Relaxed structures from a DFT study of interstitial Ru in Ta3N5 (Cmcm)

They can include metastable forms and reference structures, such as a clean host or a free molecule. Learned potentials proposed many of the starting structures, and made any amorphous part.

A periodic cell (N100RuTa60, charge +6), relaxed in r2SCAN:
161
Lattice="5.8084 -5.1308 10.2984 5.8084 -5.1308 -10.2984 13.553 5.1308 0" pbc="T T T"
Ta 15.459 -1.353 -9.653
N 13.531 -1.96 -9.534
N 6.204 -4.655 -8.978
N 9.286 -4.657 -8.978
Ru 7.747 -5.314 -7.723
Ta 13.543 -3.104 -7.724
Ta 9.639 -2.998 -7.723
N 11.58 -2.445 -7.723
N 15.462 -2.42 -7.723
N 6.205 -4.656 -6.47
N 9.281 -4.658 -6.473
N 13.565 -4.637 -6.379
N 15.472 0.504 -6.376
N 7.751 -6.799 -6.219
N 5.806 -2.022 -5.879
N 9.665 -2.023 -5.877
N 13.531 -1.959 -5.913
N 17.406 -1.916 -5.946
Ta 11.618 -1.359 -5.763
Ta 15.459 -1.353 -5.793
Ta 9.75 -6.539 -5.732
Ta 19.295 -1.413 -5.736
Ta 7.739 -1.338 -5.737
Ta 13.548 -3.756 -4.541
Ta 17.43 -3.769 -4.53
N 19.422 -3.086 -4.483
Ta 15.487 1.37 -4.541
Ta 5.823 -3.707 -4.445
Ta 9.662 -3.7 -4.436
N 3.87 -3.152 -4.384
N 11.608 -3.164 -4.403
N 15.505 -3.164 -4.422
N 13.555 2.005 -4.375
N 7.734 -3.13 -4.347
N 9.826 -5.588 -3.966
N 19.215 -0.455 -3.973
N 13.575 -5.607 -3.938
N 11.605 -0.475 -3.929
N 15.471 -0.479 -3.94
N 7.746 -0.45 -3.897
N 11.598 -7.855 -2.567
Ta 9.666 -7.098 -2.552
Ta 13.555 -7.115 -2.599
N 5.79 -2.724 -2.582
N 9.676 -2.716 -2.598
N 13.563 -2.685 -2.598
N 17.454 -2.713 -2.607
N 21.299 -2.663 -2.583
Ta 3.856 -1.968 -2.597
Ta 11.652 -2.002 -2.584
Ta 15.506 -2.035 -2.636
Ta 19.352 -1.974 -2.564
N 15.49 2.468 -2.565
Ta 13.543 3.155 -2.585
Ta 7.744 -1.983 -2.549
N 11.645 2.417 -2.542
N 13.555 -5.58 -1.251
N 15.516 -0.491 -1.285
N 9.657 -5.605 -1.234
N 17.412 -5.606 -1.219
N 21.28 -5.611 -1.208
N 4.013 -0.459 -1.183
N 7.766 -0.476 -1.209
N 11.67 -0.467 -1.238
N 19.348 -0.456 -1.248
N 9.679 -8.283 -0.764
N 13.543 -8.261 -0.801
N 7.742 -3.156 -0.756
N 11.621 -3.142 -0.777
N 15.502 -3.101 -0.768
N 19.364 -3.126 -0.774
Ta 11.632 -8.839 -0.701
N 3.835 -3.085 -0.675
Ta 15.503 1.288 -0.734
N 9.696 1.966 -0.726
N 13.614 2.044 -0.666
Ta 5.829 -3.756 -0.605
Ta 17.43 -3.753 -0.619
Ta 21.296 -3.761 -0.608
Ta 9.689 -3.748 -0.594
Ta 13.558 -3.738 -0.632
Ta 7.739 1.375 -0.607
Ta 11.621 1.362 -0.619
Ta 9.661 -6.505 0.616
Ta 13.548 -6.468 0.589
Ta 17.426 -6.49 0.615
Ta 3.942 -1.409 0.583
Ta 7.786 -1.352 0.644
Ta 11.635 -1.372 0.616
Ta 15.497 -1.402 0.617
Ta 19.359 -1.375 0.62
Ta 13.488 3.717 0.586
N 11.615 -7.151 0.731
N 15.474 -7.151 0.731
N 9.705 -1.987 0.756
N 13.567 -1.953 0.756
N 17.432 -1.964 0.759
N 21.297 -1.961 0.764
N 5.838 -1.925 0.791
N 11.598 3.214 0.797
N 1.943 -1.667 1.071
N 15.499 0.529 1.134
N 9.704 -4.657 1.219
N 5.836 -4.641 1.205
N 13.56 -4.625 1.211
N 17.411 -4.639 1.221
N 21.28 -4.628 1.227
N 7.757 0.494 1.232
N 11.594 0.487 1.21
Ta 11.652 -8.133 2.575
N 9.699 -7.575 2.574
N 13.545 -7.331 2.575
Ta 5.844 -3.149 2.576
Ta 9.701 -3.12 2.576
Ta 13.553 -3.108 2.575
Ta 17.428 -3.111 2.575
Ta 21.29 -3.1 2.575
N 3.911 -2.548 2.575
N 7.782 -2.424 2.575
N 11.635 -2.414 2.575
N 15.497 -2.371 2.575
N 19.359 -2.408 2.575
Ta 15.493 1.885 2.575
Ta 11.592 1.975 2.575
N 13.529 2.569 2.575
N 9.705 -4.657 3.931
N 5.836 -4.641 3.946
N 13.56 -4.626 3.939
N 17.41 -4.639 3.928
N 11.594 0.487 3.941
N 15.5 0.528 4.016
N 9.704 -1.987 4.394
N 13.566 -1.953 4.394
N 17.432 -1.964 4.391
N 21.297 -1.961 4.385
N 5.838 -1.925 4.359
Ta 9.661 -6.505 4.533
Ta 7.785 -1.352 4.507
Ta 11.634 -1.371 4.535
Ta 15.496 -1.401 4.534
Ta 19.359 -1.375 4.531
Ta 9.69 -3.748 5.745
Ta 5.828 -3.755 5.756
Ta 17.43 -3.753 5.769
Ta 13.558 -3.738 5.781
N 3.834 -3.083 5.824
N 7.741 -3.156 5.905
N 11.621 -3.141 5.927
N 15.502 -3.101 5.918
Ta 15.502 1.288 5.884
N 9.656 -5.606 6.383
N 11.67 -0.467 6.389
N 15.514 -0.491 6.435
N 19.345 -0.455 6.398
N 9.676 -2.715 7.747
N 13.562 -2.686 7.749
Ta 11.649 -2.003 7.735
Ta 15.504 -2.036 7.786
N 19.217 -0.456 9.123
Ta 9.66 -3.704 9.592
N 11.606 -3.165 9.554

A periodic cell (N100RuTa60, charge +5, atomic moments summing to 0.9 μB), relaxed in r2SCAN:
161
Lattice="5.8084 -5.1308 10.2984 5.8084 -5.1308 -10.2984 13.553 5.1308 0" pbc="T T T"
Ta 15.464 -1.355 -9.657
N 13.535 -1.961 -9.539
N 6.159 -4.647 -8.986
N 9.327 -4.649 -8.986
Ru 7.745 -5.286 -7.722
Ta 13.548 -3.106 -7.724
Ta 9.654 -2.997 -7.724
N 11.593 -2.437 -7.724
N 15.465 -2.418 -7.724
N 6.162 -4.647 -6.462
N 9.325 -4.65 -6.462
N 13.564 -4.637 -6.379
N 15.474 0.501 -6.378
N 7.75 -6.811 -6.195
N 5.805 -2.009 -5.885
N 9.669 -2.009 -5.884
N 13.534 -1.961 -5.909
N 17.405 -1.928 -5.94
Ta 11.622 -1.357 -5.762
Ta 15.464 -1.355 -5.791
Ta 9.745 -6.526 -5.749
Ta 19.302 -1.399 -5.749
Ta 7.739 -1.341 -5.742
Ta 13.55 -3.759 -4.541
Ta 17.432 -3.765 -4.533
Ta 5.821 -3.718 -4.459
Ta 9.665 -3.713 -4.454
N 19.417 -3.085 -4.474
Ta 15.486 1.37 -4.543
N 3.87 -3.156 -4.387
N 11.611 -3.165 -4.403
N 15.504 -3.167 -4.416
N 7.737 -3.132 -4.357
N 13.555 1.997 -4.375
N 9.81 -5.592 -3.96
N 19.232 -0.461 -3.966
N 13.571 -5.609 -3.934
N 7.749 -0.455 -3.902
N 11.608 -0.474 -3.927
N 15.476 -0.481 -3.938
N 11.6 -7.852 -2.568
Ta 9.669 -7.103 -2.559
Ta 13.555 -7.123 -2.595
N 5.792 -2.722 -2.582
N 9.678 -2.715 -2.596
N 13.562 -2.69 -2.596
N 17.451 -2.711 -2.604
N 21.299 -2.667 -2.578
Ta 3.861 -1.972 -2.591
Ta 7.746 -1.991 -2.554
Ta 11.647 -2.006 -2.582
Ta 15.504 -2.036 -2.63
Ta 19.353 -1.978 -2.566
N 15.491 2.463 -2.571
Ta 13.544 3.152 -2.583
N 11.642 2.42 -2.545
N 15.509 -0.49 -1.281
N 9.66 -5.603 -1.233
N 13.559 -5.586 -1.248
N 17.416 -5.605 -1.221
N 21.286 -5.612 -1.211
N 4 -0.461 -1.189
N 7.763 -0.478 -1.215
N 11.666 -0.468 -1.237
N 19.345 -0.457 -1.244
N 9.678 -8.287 -0.761
N 13.545 -8.263 -0.792
N 7.741 -3.158 -0.757
N 11.621 -3.146 -0.775
N 15.5 -3.105 -0.767
N 19.363 -3.134 -0.774
Ta 11.629 -8.848 -0.689
N 3.836 -3.082 -0.684
Ta 15.5 1.296 -0.727
N 9.695 1.964 -0.733
N 13.608 2.046 -0.675
Ta 5.821 -3.753 -0.605
Ta 17.431 -3.751 -0.62
Ta 21.294 -3.761 -0.607
Ta 9.687 -3.75 -0.6
Ta 13.557 -3.742 -0.63
Ta 7.741 1.372 -0.609
Ta 11.624 1.366 -0.617
Ta 9.66 -6.5 0.612
Ta 13.549 -6.471 0.593
Ta 17.431 -6.488 0.613
Ta 3.937 -1.394 0.599
Ta 7.78 -1.354 0.639
Ta 11.631 -1.37 0.615
Ta 15.495 -1.39 0.618
Ta 19.359 -1.371 0.615
Ta 13.494 3.733 0.599
N 11.614 -7.139 0.735
N 15.478 -7.139 0.735
N 9.701 -1.983 0.755
N 13.565 -1.956 0.755
N 17.431 -1.964 0.757
N 21.297 -1.962 0.76
N 5.838 -1.935 0.785
N 11.597 3.203 0.791
N 1.942 -1.678 1.049
N 15.5 0.528 1.141
N 9.698 -4.653 1.221
N 5.833 -4.643 1.209
N 13.56 -4.628 1.215
N 17.413 -4.637 1.223
N 21.28 -4.63 1.228
N 7.755 0.494 1.23
N 11.595 0.485 1.212
Ta 11.635 -8.129 2.574
N 9.688 -7.565 2.574
N 13.546 -7.354 2.575
Ta 5.836 -3.142 2.575
Ta 9.697 -3.116 2.574
Ta 13.55 -3.104 2.575
Ta 17.429 -3.107 2.575
Ta 21.285 -3.1 2.574
N 3.911 -2.54 2.575
N 7.778 -2.42 2.575
N 11.633 -2.416 2.574
N 15.496 -2.374 2.575
N 19.358 -2.408 2.575
Ta 15.491 1.906 2.574
Ta 11.596 1.984 2.575
N 13.528 2.575 2.575
N 9.7 -4.654 3.928
N 5.834 -4.643 3.941
N 13.56 -4.628 3.935
N 17.413 -4.638 3.927
N 11.596 0.485 3.937
N 15.501 0.528 4.009
N 9.701 -1.983 4.394
N 13.564 -1.956 4.394
N 17.43 -1.965 4.393
N 21.296 -1.962 4.389
N 5.838 -1.934 4.364
Ta 9.66 -6.5 4.537
Ta 7.779 -1.355 4.511
Ta 11.63 -1.37 4.535
Ta 15.495 -1.39 4.533
Ta 19.359 -1.371 4.535
Ta 9.688 -3.75 5.749
Ta 5.822 -3.753 5.755
Ta 17.432 -3.751 5.769
Ta 13.558 -3.742 5.779
N 3.836 -3.082 5.834
N 7.742 -3.158 5.907
N 11.622 -3.146 5.925
N 15.5 -3.105 5.917
Ta 15.499 1.296 5.875
N 9.66 -5.603 6.382
N 11.665 -0.468 6.387
N 15.508 -0.49 6.431
N 19.344 -0.457 6.393
N 9.678 -2.714 7.745
N 13.562 -2.689 7.746
Ta 11.647 -2.006 7.732
Ta 15.503 -2.036 7.78
N 19.235 -0.46 9.115
Ta 9.664 -3.713 9.605
N 11.61 -3.165 9.553

A periodic cell (N50RuTa30, charge +2), relaxed in r2SCAN:
81
Lattice="0 -10.2616 0 0 0 10.2984 -9.6807 -5.1308 0" pbc="T T T"
Ta -7.757 -11.623 0.625
Ta -3.896 -11.599 0.601
Ta -5.838 -6.491 0.627
Ta -1.954 -6.546 0.626
Ta -0.018 -1.34 0.605
N -1.96 -1.962 0.748
N -5.814 -12.227 0.774
N -7.786 -7.098 0.771
N -3.901 -7.087 0.757
N -0.017 -7.087 0.764
N -7.755 -9.775 1.233
N -3.877 -9.765 1.215
N -0.043 -9.765 1.218
N -5.833 -4.643 1.233
N -1.974 -4.626 1.228
N -1.961 -7.527 2.548
Ta -1.968 -3.114 2.527
N -7.777 -12.696 2.58
Ta -7.769 -8.246 2.575
Ta -3.92 -8.246 2.565
Ta -0.017 -8.25 2.574
N -5.828 -7.565 2.574
Ta -5.847 -3.113 2.575
N -3.87 -2.413 2.624
N -0.055 -2.413 2.622
N -9.625 -14.91 3.903
N -7.796 -9.777 3.926
N -3.974 -9.775 3.898
N -5.811 -4.644 3.925
N -1.939 -4.569 3.916
N -5.863 -12.234 4.379
N -7.734 -7.106 4.374
N -3.862 -7.115 4.413
N -0.063 -7.116 4.419
Ta -1.954 -6.402 4.413
Ta -7.78 -11.626 4.535
Ta -3.962 -11.618 4.491
Ta -9.631 -6.494 4.497
Ta -5.814 -6.489 4.538
N -1.962 -1.84 4.622
Ta -9.644 -14.001 5.749
Ta -3.958 -8.856 5.739
Ta -7.768 -8.899 5.764
Ta -5.832 -3.763 5.768
Ta -1.96 -3.743 5.829
N -7.74 -13.384 5.911
N -5.859 -8.256 5.92
N -3.903 -3.173 5.929
N -0.007 -3.167 5.934
N -1.959 -8.748 5.992
N -1.971 -5.692 6.295
Ru -1.956 -10.835 6.366
N -7.76 -10.74 6.374
N -4.107 -10.729 6.389
N -9.482 -5.604 6.396
N -5.836 -5.608 6.373
N -1.955 -2.464 7.604
N -5.867 -12.987 7.742
Ta -7.768 -12.259 7.725
Ta -3.966 -12.292 7.741
N -3.874 -7.8 7.704
N -0.036 -7.796 7.7
Ta -5.816 -7.129 7.727
N -7.724 -7.856 7.751
Ta -9.617 -7.167 7.75
Ta -1.948 -7.077 7.781
N -7.759 -10.739 9.083
N -3.888 -10.73 9.073
N -5.847 -5.607 9.083
N -1.943 -5.58 9.061
N -0.027 -0.469 9.076
N -7.774 -13.416 9.547
N -5.821 -8.285 9.549
N -3.88 -3.172 9.506
N -0.037 -3.171 9.514
N -1.956 -8.242 9.565
Ta -7.755 -8.893 9.682
Ta -3.907 -8.868 9.67
Ta -0.013 -8.871 9.676
Ta -5.845 -3.764 9.684
Ta -1.963 -3.747 9.755

A periodic cell (N50RuTa30, charge +4), relaxed in r2SCAN:
81
Lattice="0 -10.2616 0 0 0 10.2984 -9.6807 -5.1308 0" pbc="T T T"
Ta -7.757 -11.656 0.599
Ta -3.87 -11.656 0.617
Ta -9.678 -6.524 0.628
Ta -5.812 -6.521 0.631
Ta -1.949 -6.518 0.63
N -5.816 -12.24 0.789
N -7.744 -7.128 0.773
N -3.887 -7.134 0.777
N -0.017 -7.114 0.788
N -1.935 -1.99 0.787
N -7.764 -9.803 1.239
N -0.022 -9.801 1.23
N -5.772 -4.661 1.236
N -1.934 -4.669 1.237
N -3.858 -9.805 1.261
Ta -0.088 -8.301 2.547
N -7.774 -12.75 2.574
Ta -7.743 -8.285 2.568
Ta -3.924 -8.291 2.583
N -9.649 -7.603 2.588
N -1.994 -7.62 2.601
N -5.828 -7.518 2.599
Ta -5.808 -3.168 2.552
Ta -1.896 -3.16 2.554
N -3.863 -2.466 2.609
N -9.636 -14.908 3.945
N -1.989 -4.66 3.947
N -7.612 -9.815 3.992
N -4.198 -9.812 3.983
N -5.806 -4.639 3.955
Ta -7.862 -11.756 4.342
N -5.825 -12.175 4.383
N -0.073 -7.095 4.379
N -1.869 -1.957 4.376
Ta -3.751 -11.773 4.466
N -7.742 -7.18 4.469
N -3.901 -7.204 4.473
Ta -9.648 -6.477 4.532
Ta -5.808 -6.501 4.503
Ta -1.981 -6.506 4.526
Ru -5.818 -10.275 5.171
Ta -9.643 -14.033 5.803
Ta -5.815 -3.784 5.825
Ta -1.98 -3.805 5.798
N -7.722 -13.33 5.856
Ta -7.877 -8.763 5.858
N -5.799 -8.364 5.935
N -1.871 -8.317 5.948
N -3.886 -3.102 5.86
Ta -3.763 -8.791 5.979
N -0.077 -3.195 5.952
N -4.014 -10.731 6.343
N -7.407 -10.732 6.355
N -9.634 -5.62 6.38
N -5.823 -5.643 6.375
N -1.988 -5.636 6.385
N -5.798 -13.029 7.734
N -9.632 -12.925 7.729
N -7.759 -7.819 7.718
N -1.976 -2.679 7.738
Ta -7.702 -12.256 7.755
Ta -3.884 -12.259 7.758
N -3.851 -7.796 7.751
Ta -5.811 -7.114 7.775
Ta -1.858 -7.113 7.783
Ta -0.048 -1.991 7.774
N -7.768 -10.739 9.068
N -3.864 -10.745 9.091
N -5.851 -5.624 9.093
N -1.923 -5.613 9.1
N -0.009 -0.484 9.09
N -5.809 -8.305 9.54
N -1.928 -8.302 9.541
N -0.008 -3.161 9.54
N -7.738 -13.412 9.552
N -3.881 -3.156 9.557
Ta -9.678 -14.028 9.699
Ta -7.754 -8.886 9.712
Ta -3.869 -8.892 9.731
Ta -5.811 -3.764 9.699
Ta -1.947 -3.758 9.7

A periodic cell (N50RuTa30), relaxed in r2SCAN:
81
Lattice="0 -10.2616 0 0 0 10.2984 -9.6807 -5.1308 0" pbc="T T T"
Ta -7.758 -11.62 0.633
Ta -5.82 -6.503 0.624
Ta -1.917 -6.485 0.614
Ta -3.92 -11.662 0.654
N -0.007 -7.089 0.734
Ta -9.666 -6.481 0.669
N -5.835 -12.221 0.809
N -7.74 -7.107 0.759
N -3.869 -7.054 0.764
N -1.93 -1.851 0.883
N -9.635 -14.87 1.229
N -7.733 -9.772 1.23
N -3.75 -9.707 1.25
N -5.917 -4.659 1.208
N -1.866 -4.632 1.187
N -7.805 -12.65 2.583
Ru -2.499 -10.696 2.586
Ta -7.741 -8.255 2.583
Ta -0.012 -8.21 2.582
Ta -3.839 -8.103 2.582
N -9.627 -7.603 2.583
N -5.8 -7.506 2.585
N -1.918 -7.398 2.584
Ta -5.85 -3.172 2.583
Ta -1.96 -3.151 2.58
N -3.927 -2.836 2.575
N -9.619 -14.87 3.938
N -7.73 -9.773 3.939
N -3.725 -9.704 3.929
N -5.928 -4.659 3.964
N -1.869 -4.631 3.977
N -1.936 -1.853 4.28
N -5.834 -12.218 4.354
N -7.742 -7.109 4.408
N -3.87 -7.052 4.404
N -0.007 -7.091 4.431
Ta -3.924 -11.664 4.532
Ta -7.76 -11.621 4.54
Ta -9.67 -6.48 4.499
Ta -5.822 -6.504 4.546
Ta -1.921 -6.483 4.557
Ta -9.671 -14.013 5.783
Ta -7.758 -8.879 5.774
Ta -3.874 -8.89 5.785
Ta -5.816 -3.769 5.781
Ta -1.932 -3.778 5.787
N -7.733 -13.409 5.933
N -5.805 -8.288 5.915
N -1.931 -8.266 5.924
N -3.863 -3.126 5.878
N -0.012 -3.135 5.91
N -7.76 -10.73 6.386
N -3.926 -10.742 6.37
N -5.766 -5.606 6.4
N -1.946 -5.584 6.419
N -0.025 -0.473 6.371
N -5.791 -12.965 7.736
N -9.669 -12.935 7.734
Ta -7.726 -12.263 7.735
Ta -3.867 -12.257 7.74
N -3.868 -7.852 7.734
N -7.749 -7.81 7.735
Ta -1.926 -7.155 7.733
Ta -5.803 -7.145 7.734
N -1.946 -2.669 7.732
Ta -0.005 -1.993 7.732
N -1.96 -5.589 9.047
N -7.755 -10.729 9.08
N -3.922 -10.743 9.104
N -5.779 -5.607 9.065
N -0.007 -0.473 9.093
N -7.733 -13.41 9.539
N -1.932 -8.269 9.542
N -5.805 -8.289 9.555
N -3.861 -3.126 9.593
N -0.015 -3.138 9.557
Ta -9.673 -14.013 9.676
Ta -7.761 -8.878 9.686
Ta -3.876 -8.89 9.68
Ta -5.818 -3.768 9.684
Ta -1.934 -3.782 9.669

A periodic cell (N50RuTa30, charge +1, atomic moments summing to 0.9 μB), relaxed in r2SCAN:
81
Lattice="0 -10.2616 0 0 0 10.2984 -9.6807 -5.1308 0" pbc="T T T"
Ta -0.064 -1.454 0.518
Ta -7.732 -11.67 0.596
Ta -3.885 -11.65 0.602
Ta -5.793 -6.509 0.63
Ta -1.946 -6.524 0.617
N -5.809 -12.252 0.737
N -3.871 -7.128 0.75
N -0.001 -7.107 0.751
N -7.746 -7.035 0.838
N -1.958 -1.99 0.762
N -9.561 -14.902 1.218
N -7.718 -9.812 1.177
N -3.86 -9.805 1.212
N -1.953 -4.671 1.206
N -5.764 -4.648 1.213
Ta -9.657 -13.299 2.565
N -7.729 -12.645 2.566
Ta -7.7 -8.349 2.564
Ta -3.862 -8.29 2.564
N -9.674 -7.699 2.565
N -5.776 -7.649 2.565
N -1.933 -7.549 2.566
Ru -8.43 -5.755 2.567
Ta -1.944 -3.15 2.566
Ta -5.79 -3.117 2.565
N -3.881 -2.453 2.566
N -9.543 -14.901 3.921
N -3.854 -9.805 3.92
N -1.963 -4.672 3.931
N -5.761 -4.649 3.919
N -7.728 -9.812 3.953
N -7.749 -7.04 4.293
N -5.809 -12.252 4.391
N -3.873 -7.13 4.38
N -0.001 -7.107 4.379
N -1.959 -1.988 4.366
Ta -7.734 -11.668 4.541
Ta -3.886 -11.649 4.533
Ta -5.796 -6.508 4.503
Ta -1.947 -6.528 4.517
Ta -0.067 -1.454 4.62
Ta -7.732 -8.944 5.769
Ta -3.88 -8.911 5.756
Ta -0.003 -8.913 5.765
Ta -5.8 -3.785 5.767
Ta -1.954 -3.808 5.77
N -7.738 -13.429 5.904
N -9.673 -8.298 5.886
N -5.819 -8.303 5.89
N -1.933 -8.317 5.894
N -3.865 -3.184 5.91
N -7.734 -10.758 6.392
N -3.888 -10.764 6.368
N -5.824 -5.638 6.357
N -1.923 -5.643 6.374
N -0.058 -0.495 6.393
N -9.677 -13.01 7.714
N -5.798 -12.981 7.715
Ta -7.731 -12.319 7.715
Ta -3.857 -12.297 7.718
N -3.877 -7.855 7.717
N -7.748 -7.843 7.714
Ta -9.674 -7.173 7.719
Ta -5.812 -7.163 7.715
Ta -1.935 -7.185 7.715
N -1.928 -2.735 7.719
N -7.753 -10.76 9.04
N -0.052 -0.495 9.042
N -3.881 -10.763 9.062
N -5.82 -5.639 9.071
N -1.935 -5.645 9.054
N -7.739 -13.431 9.527
N -9.672 -8.297 9.549
N -5.821 -8.305 9.543
N -1.933 -8.316 9.54
N -3.867 -3.186 9.525
Ta -7.734 -8.946 9.655
Ta -3.882 -8.909 9.67
Ta -0.004 -8.911 9.668
Ta -5.804 -3.786 9.662
Ta -1.958 -3.808 9.659

A periodic cell (N50RuTa30, charge +3, atomic moments summing to 0.9 μB), relaxed in r2SCAN:
81
Lattice="0 -10.2616 0 0 0 10.2984 -9.6807 -5.1308 0" pbc="T T T"
Ta -0.007 -1.361 0.608
Ta -7.739 -11.637 0.677
Ta -3.898 -11.606 0.656
Ta -5.803 -6.475 0.654
Ta -1.96 -6.5 0.672
N -5.827 -12.224 0.786
N -7.766 -7.067 0.834
N -3.878 -7.092 0.79
N -0.014 -7.126 0.786
N -1.935 -1.934 0.826
N -7.735 -9.772 1.278
N -3.901 -9.763 1.257
N -0.023 -9.789 1.29
N -5.8 -4.633 1.256
N -1.966 -4.638 1.276
N -7.772 -12.692 2.637
Ta -0.02 -8.286 2.573
Ta -7.68 -8.196 2.593
Ta -3.882 -8.245 2.613
N -1.935 -7.567 2.642
N -5.78 -7.515 2.6
Ta -5.835 -3.113 2.612
Ta -2.039 -3.053 2.587
N -3.931 -2.381 2.59
N -0.014 -2.632 2.716
N -7.621 -9.774 3.95
N -2.081 -4.636 3.942
Ru -0.013 -4.565 3.934
N -3.876 -9.761 3.969
N -5.816 -4.631 3.967
N -9.67 -14.805 4.057
N -0.007 -6.648 4.342
N -5.793 -12.248 4.427
N -7.745 -7.074 4.409
N -3.907 -7.114 4.432
N -1.965 -1.953 4.404
Ta -0.006 -1.369 4.492
Ta -7.685 -11.665 4.617
Ta -3.878 -11.602 4.568
Ta -5.817 -6.473 4.561
Ta -2.011 -6.528 4.604
N -0.006 -3.327 5.618
Ta -3.859 -8.886 5.812
Ta -5.846 -3.757 5.809
N -7.795 -13.384 5.934
Ta -0.017 -8.985 5.941
Ta -7.647 -8.882 5.901
N -1.9 -8.251 5.921
Ta -2.055 -3.746 5.899
N -5.778 -8.281 5.954
N -3.922 -3.147 5.965
N -7.65 -10.729 6.447
N -3.847 -10.732 6.414
N -5.853 -5.603 6.411
N -2.046 -5.595 6.44
N -0.038 -0.571 6.408
N -7.796 -7.831 7.697
N -1.897 -2.703 7.702
N -5.821 -12.934 7.765
Ta -7.739 -12.257 7.79
Ta -3.898 -12.248 7.775
N -3.873 -7.8 7.757
N -0.008 -7.848 7.798
Ta -5.791 -7.117 7.771
Ta -1.947 -7.119 7.783
Ta -0.001 -1.966 7.848
N -7.793 -10.738 9.132
N -3.897 -10.725 9.106
N -9.676 -5.607 9.125
N -5.813 -5.596 9.104
N -1.908 -5.607 9.128
N -7.748 -13.415 9.588
N -5.844 -8.274 9.556
N -1.955 -8.283 9.582
N -3.856 -3.143 9.562
N -0.008 -3.146 9.606
Ta -3.898 -8.876 9.718
Ta -0.015 -8.818 9.736
Ta -5.807 -3.746 9.716
Ta -7.756 -8.908 9.755
Ta -1.947 -3.774 9.751

A periodic cell (N50RuTa30, charge +6), relaxed in r2SCAN:
81
Lattice="0 -10.2616 0 0 0 10.2984 -9.6807 -5.1308 0" pbc="T T T"
N -7.665 -7.165 0.687
N -3.835 -7.17 0.683
Ta -5.744 -6.455 0.687
Ta -9.56 -6.436 0.651
Ta -1.934 -6.435 0.651
N -5.753 -11.958 0.814
Ta -7.87 -11.701 0.799
Ta -3.628 -11.719 0.793
N -0.037 -7.042 0.792
N -1.781 -1.912 0.786
N -7.482 -9.768 1.147
N -4.003 -9.781 1.142
N -9.551 -14.865 1.22
N -5.744 -4.564 1.184
N -1.973 -4.605 1.221
N -7.698 -12.702 2.561
Ta -7.671 -8.257 2.603
Ta -3.841 -8.258 2.601
Ta -0.023 -8.271 2.627
N -9.578 -7.575 2.571
N -1.929 -7.589 2.574
N -5.753 -7.481 2.565
Ta -5.759 -3.16 2.649
Ta -1.801 -3.139 2.632
N -3.806 -2.439 2.559
N -9.638 -14.901 3.94
N -7.696 -9.776 3.916
N -3.806 -9.777 3.913
N -5.747 -4.641 3.925
N -1.837 -4.64 3.94
N -9.631 -12.223 4.38
N -5.755 -12.224 4.389
N -7.683 -7.108 4.387
N -3.821 -7.107 4.388
N -1.877 -1.963 4.378
Ta -9.62 -6.49 4.544
Ta -5.75 -6.504 4.529
Ta -1.883 -6.491 4.546
Ta -7.699 -11.624 4.56
Ta -3.811 -11.627 4.553
Ta -7.692 -8.863 5.747
Ta -3.803 -8.864 5.743
Ta -9.619 -13.998 5.766
Ta -5.754 -3.731 5.772
Ta -1.879 -3.735 5.769
N -7.682 -13.388 5.912
N -9.623 -8.259 5.942
N -5.747 -8.274 5.917
N -1.873 -8.261 5.941
N -3.82 -3.129 5.914
N -7.708 -10.713 6.387
N -3.789 -10.715 6.382
N -9.65 -5.585 6.375
N -5.752 -5.6 6.375
N -1.88 -5.583 6.375
N -5.75 -13.016 7.722
N -9.572 -12.889 7.747
Ta -7.654 -12.229 7.689
Ta -3.836 -12.233 7.681
Ta -5.745 -7.079 7.654
Ta -1.809 -7.083 7.687
N -1.925 -2.636 7.743
Ta -0.006 -1.955 7.685
N -7.681 -7.795 7.761
N -3.815 -7.799 7.761
N -7.403 -10.699 9.117
N -4.12 -10.709 9.108
N -9.53 -5.595 9.088
N -5.753 -5.638 9.09
N -1.957 -5.596 9.09
N -1.779 -8.3 9.526
N -0.043 -3.174 9.524
N -7.634 -13.266 9.649
Ta -3.632 -8.755 9.565
Ta -7.869 -8.734 9.572
N -5.746 -8.396 9.645
Ta -5.756 -3.795 9.591
N -3.867 -3.004 9.639
Ta -9.554 -14.018 9.654
Ta -1.952 -3.753 9.66
Ru -5.75 -10.264 10.235
